Relaxed structures: In2GaAl2As5

One point defect at a time was put into In2GaAl2As5: Al-on-As antisite (site 1 of 5); Al-on-In antisite (site 1 of 2); Li interstitial. The perfect cell has 30 atoms. Its lattice was held, and the atoms relaxed.

A neutral Al-on-As antisite (site 1 of 5) in In2GaAl2As5 (Imm2), 30-atom cell, spin-polarized, relaxed in r2SCAN:
30
Lattice="4.1311 4.1271 0 4.1311 -8.2542 0 2.0656 2.0635 -14.635" pbc="T T T"
As 6.197 4.127 -13.359
As 6.177 -4.133 -13.331
As 6.216 0.006 -13.331
In 4.13 0.009 -11.751
In 4.132 4.118 -11.751
In 8.262 0 -11.705
As 8.264 -2.079 -10.125
As 4.13 -2.048 -10.125
As 4.131 2.064 -10.13
Al 6.197 -2.064 -8.777
Al 2.069 2.063 -8.784
Al 6.193 2.064 -8.784
As 6.206 -4.132 -7.426
As 2.066 0 -7.434
As 6.187 0.005 -7.426
In 4.131 -4.127 -5.844
In 4.117 -0.003 -5.825
In 4.145 4.13 -5.825
As 4.113 -6.185 -4.222
As 4.149 -2.07 -4.222
As 4.131 2.064 -4.21
Al 6.179 -6.076 -2.888
Al 2.083 -2.178 -2.888
Al 6.197 -2.064 -2.842
As 6.151 -4.093 -1.445
Al 2.066 0 -1.426
As 6.242 -0.034 -1.445
Ga 8.215 -4.118 -0.109
Ga 4.178 -0.009 -0.109
Ga 4.131 -4.127 -0.035

A neutral Al-on-As antisite (site 1 of 5) in In2GaAl2As5 (Imm2), 30-atom cell, spin-polarized, relaxed in PBEsol (doubtful):
30
Lattice="4.1269 4.1224 0 4.1269 -8.2447 0 2.0634 2.0612 -14.5773" pbc="T T T"
As 6.174 -4.134 -13.289
As 6.207 0.012 -13.289
As 6.19 4.122 -13.319
In 4.128 0.009 -11.705
In 8.254 0 -11.659
In 4.126 4.114 -11.705
As 8.255 -2.076 -10.092
As 4.125 -2.046 -10.092
As 4.127 2.061 -10.098
Al 6.19 -2.061 -8.74
Al 2.068 2.061 -8.747
Al 6.186 2.062 -8.747
As 6.205 -4.127 -7.393
As 2.063 0 -7.402
As 6.175 0.004 -7.393
In 4.127 -4.122 -5.824
In 4.11 0.001 -5.792
In 4.144 4.121 -5.792
As 4.124 -6.173 -4.206
As 4.13 -2.072 -4.206
As 4.127 2.061 -4.179
Al 6.19 -2.061 -2.855
Al 6.178 -6.085 -2.836
Al 2.076 -2.16 -2.836
Al 2.063 0 -1.452
As 6.148 -4.071 -1.445
As 6.232 -0.051 -1.445
Ga 8.202 -4.115 -0.11
Ga 4.178 -0.008 -0.11
Ga 4.127 -4.122 -0.038

A neutral Al-on-In antisite (site 1 of 2) in In2GaAl2As5 (Imm2), 30-atom cell, relaxed in r2SCAN:
30
Lattice="4.1311 4.1271 0 4.1311 -8.2542 0 2.0656 2.0635 -14.635" pbc="T T T"
As 6.197 -4.127 -13.353
As 6.203 -0.005 -13.351
As 6.19 4.133 -13.351
In 8.257 -4.119 -11.733
In 4.131 0 -11.737
In 8.267 -0.008 -11.733
As 4.117 -2.071 -10.114
As 8.262 -2.064 -10.093
As 4.145 2.071 -10.114
Al 6.177 -2.048 -8.744
Al 2.085 2.048 -8.744
Al 6.197 2.064 -8.719
As 6.197 -4.127 -7.408
As 2.174 0 -7.328
As 6.088 0 -7.328
In 4.109 -4.106 -5.813
Al 4.131 0 -5.812
In 4.153 4.106 -5.813
As 4.132 -1.955 -4.294
As 4.131 1.955 -4.294
As 4.131 -6.191 -4.214
Al 2.066 -2.064 -2.909
Al 6.182 -2.046 -2.884
Al 2.08 2.046 -2.884
As 6.197 -4.127 -1.513
As 2.058 -0.012 -1.496
As 6.204 0.012 -1.496
Ga 4.136 -4.131 -0.102
Ga 8.257 -4.123 -0.102
Ga 4.131 0 -0.098

A neutral Al-on-In antisite (site 1 of 2) in In2GaAl2As5 (Imm2), 30-atom cell, relaxed in PBEsol:
30
Lattice="4.1269 4.1224 0 4.1269 -8.2447 0 2.0634 2.0612 -14.5773" pbc="T T T"
As 6.19 -4.122 -13.297
As 6.197 -0.006 -13.296
As 6.184 4.128 -13.296
In 8.248 -4.114 -11.687
In 4.127 0 -11.692
In 8.259 -0.008 -11.687
As 4.113 -2.068 -10.08
As 8.254 -2.061 -10.059
As 4.141 2.068 -10.08
Al 6.171 -2.045 -8.712
Al 2.082 2.045 -8.712
Al 6.19 2.061 -8.687
As 6.19 -4.122 -7.377
As 2.169 0 -7.299
As 6.085 0 -7.299
In 4.105 -4.101 -5.791
Al 4.127 0 -5.79
In 4.148 4.101 -5.791
As 4.127 -1.956 -4.279
As 4.127 1.956 -4.279
As 4.127 -6.184 -4.201
Al 2.063 -2.061 -2.896
Al 6.175 -2.044 -2.872
Al 2.079 2.044 -2.872
As 6.19 -4.122 -1.502
As 2.057 -0.012 -1.485
As 6.197 0.012 -1.485
Ga 4.132 -4.126 -0.099
Ga 8.249 -4.118 -0.099
Ga 4.127 0 -0.094

A neutral Li interstitial in In2GaAl2As5 (Imm2), 30-atom cell, relaxed in r2SCAN:
31
Lattice="4.1311 4.1271 0 4.1311 -8.2542 0 2.0656 2.0635 -14.635" pbc="T T T"
As 6.189 -4.121 -13.359
As 6.197 0 -13.357
As 6.205 4.121 -13.359
In 4.136 -0.004 -11.761
In 8.257 0.004 -11.761
In 4.131 4.127 -11.784
As 8.254 -2.073 -10.156
As 4.139 2.073 -10.156
As 4.131 -2.064 -10.133
Al 2.066 2.064 -8.854
Al 6.201 -2.062 -8.808
Al 6.192 2.062 -8.808
As 6.197 0 -7.455
As 6.177 -4.14 -7.428
As 2.085 0.013 -7.428
In 4.07 -4.068 -5.807
In 4.192 -0.059 -5.807
Li 2.066 2.064 -5.801
In 4.131 4.127 -5.807
As 4.142 -6.172 -4.189
As 4.131 -2.064 -4.162
As 4.12 2.045 -4.189
Al 2.067 -2.059 -2.816
Al 6.195 -2.068 -2.816
Al 2.066 2.064 -2.771
As 6.204 -4.119 -1.456
As 2.058 -0.008 -1.456
As 6.197 0 -1.476
Ga 4.128 -4.121 -0.081
Ga 4.135 -0.006 -0.081
Ga 4.131 4.127 -0.064

A neutral Li interstitial in In2GaAl2As5 (Imm2), 30-atom cell, relaxed in PBEsol:
31
Lattice="4.1269 4.1224 0 4.1269 -8.2447 0 2.0634 2.0612 -14.5773" pbc="T T T"
As 6.182 -4.116 -13.304
As 6.19 0 -13.302
As 6.199 4.116 -13.304
In 4.132 -0.004 -11.713
In 8.249 0.004 -11.713
In 4.127 4.122 -11.737
As 4.127 -2.061 -10.097
As 8.245 -2.071 -10.121
As 4.135 2.071 -10.121
Al 6.195 -2.058 -8.774
Al 2.063 2.061 -8.817
Al 6.185 2.058 -8.774
As 6.171 -4.132 -7.4
As 2.082 0.01 -7.4
As 6.19 0 -7.421
In 4.071 -4.068 -5.785
In 4.183 -0.055 -5.785
Li 2.063 2.061 -5.779
In 4.127 4.122 -5.786
As 4.135 -6.165 -4.173
As 4.127 -2.061 -4.152
As 4.119 2.043 -4.173
Al 2.068 -2.057 -2.805
Al 6.186 -2.066 -2.805
Al 2.063 2.061 -2.763
As 6.19 0 -1.466
As 6.197 -4.114 -1.445
As 2.056 -0.008 -1.445
Ga 4.123 -4.116 -0.079
Ga 4.13 -0.006 -0.079
Ga 4.127 4.122 -0.062
